VMo3C2 (Pc)

The starting structure is that of Mo2C (Pbcn), with 1/4 of the Mo replaced by V in one ordered arrangement.

VASP relaxed the cell in PBEsol, with PBE PAW potentials (C, V_sv, Mo_sv), a 520 eV cutoff, Gaussian smearing of 0.1 eV. A copy was also relaxed with the machine-learned potential PET-OMAD-S.

Computing times, on virtual CPUs of a shared server
Method | k-points | One run
PBEsol (VASP) | 7×5×6 | 4.4 min on 2 CPUs
PET-OMAD-S | n/a | 1.6 s on 1 CPU
One run is the wall time to compute the 12-atom cell from scratch, at fixed geometry with those k-points, plus any analysis of its bands, orbitals and charges, which differs between methods.

The density of states is a broadened average over interpolated bands, and can be 20% or more from the value at the Fermi level itself. The formation energy's elemental references include diamond-cubic C.

The crystal is monoclinic (Pc). Its primitive cell in POSCAR format:
VMo3C2
1.0
0 4.6507 0.0001
5.9464 0 0
0 0.0411 -5.131
C V Mo
4 2 6
Direct
0.4894 0.8808 0.7544
0.0057 0.6287 0.2468
0.4894 0.1192 0.2544
0.0057 0.3713 0.7468
0.2449 0.8819 0.0791
0.2449 0.1181 0.5791
0.7468 0.6233 0.919
0.2577 0.6216 0.5785
0.7555 0.8802 0.4222
0.7468 0.3767 0.419
0.2577 0.3784 0.0785
0.7555 0.1198 0.9222

Property | Method and value
Formation energy (eV/atom) | PBEsol gives −0.307, PET-OMAD-S gives −0.299
Volume per atom (Å³) | PBEsol gives 11.82, PET-OMAD-S gives 11.81
Bulk modulus (GPa) | PET-OMAD-S gives 270
Density of states within 0.4 eV of E_F (states/eV per atom) | PBEsol gives 0.58

It has no band gap in PBEsol, and the states at the Fermi level are mainly Mo d and V d.

At 0 K, PET-OMAD-S finds no imaginary vibration in a supercell of 48 atoms.